Computed properties of Ag2BiTlSe4 (C2/m)

Ag2BiTlSe4 was built from Ag2BiInSe4 (C2/m) by replacing In by Tl.

The geometry is from r2SCAN (VASP, 450 eV cutoff) under symmetry constraints. Values from PBEsol (VASP) and the machine-learned potential PET-OMat-S follow a separate relaxation.

Computing times, on virtual CPUs of a shared Intel Xeon server
Method | k-points | One run
r2SCAN (VASP) | 9×9×5 | not given
r2SCAN (GPAW) | 9×9×5 | 9.8 min on 8 CPUs
PBEsol (VASP) | 9×9×5 | not given
rMS-RPBEl (VASP) | 9×9×5 | not given
HSE06 (VASP) | 5×5×3 | not given
PET-OMat-S | n/a | under 1 s on 1 CPU
One run is the wall time to compute the 8-atom cell from scratch, at fixed geometry with those k-points, plus any analysis of its bands, orbitals and charges, which differs between methods.

The density of states is a broadened average over interpolated bands, and can be 20% or more from the value at the Fermi level itself.

The crystal is monoclinic, C2/m (No. 12), with a = 13.380 Å, b = 4.098 Å, c = 7.117 Å, β = 100.1°. Its sites are Se 4i (0.1328, 0, 0.377), 4i (0.3670, 0, 0.121); Ag 4i (0.2525, 0, 0.747); Tl 2d (0, 1/2, 1/2); Bi 2a (0, 0, 0).

Property | Method and value
Formation energy (eV/atom) | r2SCAN gives −0.268, PBEsol gives −0.210, PET-OMat-S gives −0.200
Volume per atom (Å³) | r2SCAN gives 24.01, PBEsol gives 23.06, PET-OMat-S gives 24.55
Bulk modulus (GPa) | PET-OMat-S gives 55
Density of states at E_F (states/eV per atom) | r2SCAN gives 0.34, PBEsol gives 0.40

It has no band gap in r2SCAN, and the states at the Fermi level are mainly Se p and Ag d.

At 0 K, PET-OMat-S finds a vibration that is very soft or unstable.